Crystal record: Mg2Cd5O7 (Imm2)

This crystal was built from Mg2Zn5O7 (Imm2; itself made from ZnO by substitution) by rearranging the Mg and Zn atoms into a pattern of space group Imm2, then replacing Zn by Cd.

How was it computed?
VASP relaxed the cell in PBEsol, with PBE PAW potentials (O, Mg, Cd), a 520 eV cutoff, Gaussian smearing of 0.1 eV. That geometry also served for the hybrid HSE06 (VASP) and r2SCAN (VASP). A copy was also relaxed with the machine-learned potential PET-OMat-S.

Computing times, on virtual CPUs of a shared Intel Xeon server
Method | k-points | One run
PBEsol (VASP) | 10×10×10 | 3.1 min on 16 CPUs
r2SCAN (VASP) | 10×10×10 | 13 min on 16 CPUs
HSE06 (VASP) | 5×5×5 | 89 min on 16 CPUs
PET-OMat-S | n/a | under 1 s on 1 CPU
One run is the wall time to compute the 14-atom cell from scratch, at fixed geometry with those k-points, plus any analysis of its bands, orbitals and charges, which differs between methods. Semilocal runs correct the energies, forces and stresses of HSE06 (VASP) for a coarse k-mesh, and a single run's time leaves them out.

The HSE06 k-mesh is coarse, which can put its gap about 0.1 eV off.

Where are the atoms?
The crystal is orthorhombic, Imm2 (No. 44), with a = 3.449 Å, b = 24.454 Å, c = 4.942 Å. Its sites are O 2a (0, 0, 0.764), 4d (0, 0.4221, 0.770), 4d (0, 0.1446, 0.707), 4d (0, 0.2909, 0.767); Mg 4d (0, 0.3563, 0.001); Cd 4d (0, 0.2137, 0.993), 2b (1/2, 0, 0.488), 4d (0, 0.0758, 0.996). Mg has 4 O at 1.97 to 2.00 Å; Cd has 4 O at 2.18 to 2.21 Å.

What does the calculation predict?
Property | Method and value
Band gap (eV) | PBEsol gives 0.27, HSE06 gives 1.69, r2SCAN gives 0.72
Formation energy (eV/atom) | PBEsol gives −1.486
Volume per atom (Å³) | PBEsol gives 14.88, PET-OMat-S gives 15.53
Bulk modulus (GPa) | PET-OMat-S gives 96

The PBEsol gap is so narrow that the bands may be crossed or inverted.

What is known of its stability?
At 0 K, PET-OMat-S finds no imaginary vibration in a supercell of 56 atoms.